Rb2BeCdAs2 (P-4m2)

This crystal was built from Rb2MgCdAs2 (P-4m2) by replacing Mg by Be.

How was it computed?
We optimised the atoms and lattice with plane-wave r2SCAN in VASP, keeping the symmetry. We then ran the hybrid HSE06 (VASP) and PBEsol+SOC (GPAW) on the result. For comparison we relaxed it with PBEsol (VASP).

Computing times, on virtual CPUs of a shared Intel Xeon server
Method | k-points | One run
r2SCAN (VASP) | 6×6×3 | not given
PBEsol (VASP) | 6×6×3 | not given
PBEsol+SOC (GPAW) | 6×6×3 | 48 s on 2 CPUs
MS2 (GPAW) | 6×6×3 | 1.7 min on 2 CPUs
MN15-L (VASP) | 6×6×3 | not given
r2SCANh (VASP) | 3×3×2 | not given
HSE06 (VASP) | 3×3×2 | not given
One run is the wall time to compute the 6-atom cell from scratch, at fixed geometry with those k-points, plus any analysis of its bands, orbitals and charges, which differs between methods.

A machine-learned potential finds that this structure, once disturbed, distorts and gains at least 48 meV per atom.

Where are the atoms?
The crystal is tetragonal (P-4m2). Its primitive cell in extended XYZ format, in Å:
6
Lattice="4.4188 0 0 0 4.4188 0 0 0 8.2459" pbc="T T T"
Be 0 0 0
As 0 2.209 6.775
As 2.209 0 1.471
Rb 0 2.209 2.858
Rb 2.209 0 5.388
Cd 2.209 2.209 0

What does the calculation predict?
Property | Method and value
Band gap (eV) | r2SCAN gives 0.81, HSE06 gives 1.11, PBEsol gives 0.46, PBEsol+SOC gives 0.29
Formation energy (eV/atom) | r2SCAN gives −0.371, PBEsol gives −0.254
Volume per atom (Å³) | r2SCAN gives 26.83, PBEsol gives 26.06
Harmonic-mean electron mass (m_e) | r2SCAN gives 0.244, PBEsol gives 0.088
Harmonic-mean hole mass (m_e) | r2SCAN gives 0.43, PBEsol gives 0.37
Highest TO phonon at Γ (cm⁻¹) | PBEsol gives 351

In r2SCAN the gap is indirect; the valence edge is mainly As p.

What is known of its stability?
At 0 K, PBEsol finds it unstable, with imaginary vibration at the zone centre (down to 63i cm⁻¹).